Relaxed structures: CsGa7

A uniaxial stress strained CsGa7 along [1-100]. Positive strain is tensile. The atoms and the rest of the lattice relaxed, so that the only stress is the imposed one.

CsGa7 (R-3m), relaxed in PBEsol (GPAW) (doubtful):
{"group": "R-3m", "cell": {"a": 6.645, "c": 28.844}, "sites": [["Cs", "6c", 0, 0, 0.1943], ["Ga", "6c", 0, 0, 0.4556], ["Ga", "18h", 0.0531, 0.5266, 0.743], ["Ga", "18h", 0.0681, 0.534, 0.3521]]}

CsGa7 (R-3m), relaxed in MS2 (GPAW):
{"group": "R-3m", "cell": {"a": 6.636, "c": 28.93}, "sites": [["Cs", "6c", 0, 0, 0.1939], ["Ga", "6c", 0, 0, 0.4553], ["Ga", "18h", 0.0528, 0.5264, 0.7423], ["Ga", "18h", 0.0684, 0.5342, 0.3519]]}

CsGa7 (R-3m), -1.5% uniaxial strain along [1-100], relaxed in PBEsol (GPAW):
{"group": "C2/m", "cell": {"a": 11.337, "b": 6.687, "c": 10.34, "beta": 111.38}, "sites": [["Cs", "4i", 0.195, 0, 0.5827], ["Ga", "4i", 0.0448, 0.5, 0.633], ["Ga", "4i", 0.1813, 0, 0.9438], ["Ga", "4i", 0.2158, 0, 0.2282], ["Ga", "8j", 0.0056, 0.2104, 0.2294], ["Ga", "8j", 0.12, 0.3008, 0.0569]]}

CsGa7 (R-3m), -3% uniaxial strain along [1-100], relaxed in PBEsol (GPAW):
{"group": "C2/m", "cell": {"a": 11.164, "b": 6.733, "c": 10.327, "beta": 110.98}, "sites": [["Cs", "4i", 0.1958, 0, 0.5822], ["Ga", "4i", 0.0453, 0.5, 0.6326], ["Ga", "4i", 0.1799, 0, 0.9431], ["Ga", "4i", 0.215, 0, 0.2272], ["Ga", "8j", 0.0053, 0.2111, 0.2299], ["Ga", "8j", 0.121, 0.3007, 0.057]]}

CsGa7 (R-3m), -4.5% uniaxial strain along [1-100], relaxed in PBEsol (GPAW) (doubtful):
{"group": "C2/m", "cell": {"a": 10.992, "b": 6.801, "c": 10.304, "beta": 110.55}, "sites": [["Cs", "4i", 0.1963, 0, 0.5817], ["Ga", "4i", 0.0458, 0.5, 0.6323], ["Ga", "4i", 0.1781, 0, 0.9419], ["Ga", "4i", 0.214, 0, 0.2256], ["Ga", "8j", 0.005, 0.2121, 0.2304], ["Ga", "8j", 0.122, 0.3005, 0.0565]]}

CsGa7 (R-3m), -4.5% uniaxial strain along [1-100], relaxed in MS2 (GPAW):
{"group": "C2/m", "cell": {"a": 10.976, "b": 6.793, "c": 10.324, "beta": 110.48}, "sites": [["Cs", "4i", 0.1955, 0, 0.5806], ["Ga", "4i", 0.0462, 0.5, 0.633], ["Ga", "4i", 0.1783, 0, 0.9425], ["Ga", "4i", 0.2135, 0, 0.2237], ["Ga", "8j", 0.0043, 0.2127, 0.2283], ["Ga", "8j", 0.122, 0.3009, 0.0558]]}

CsGa7 (R-3m), -4.5% uniaxial strain along [1-100], other dimensions held, relaxed in PBEsol (GPAW):
{"group": "C2/m", "cell": {"a": 10.992, "b": 6.645, "c": 10.289, "beta": 110.86}, "sites": [["Cs", "4i", 0.1947, 0, 0.5808], ["Ga", "4i", 0.0445, 0.5, 0.6312], ["Ga", "4i", 0.1786, 0, 0.9427], ["Ga", "4i", 0.2158, 0, 0.2286], ["Ga", "8j", 0.0056, 0.2122, 0.2311], ["Ga", "8j", 0.1214, 0.3014, 0.0585]]}
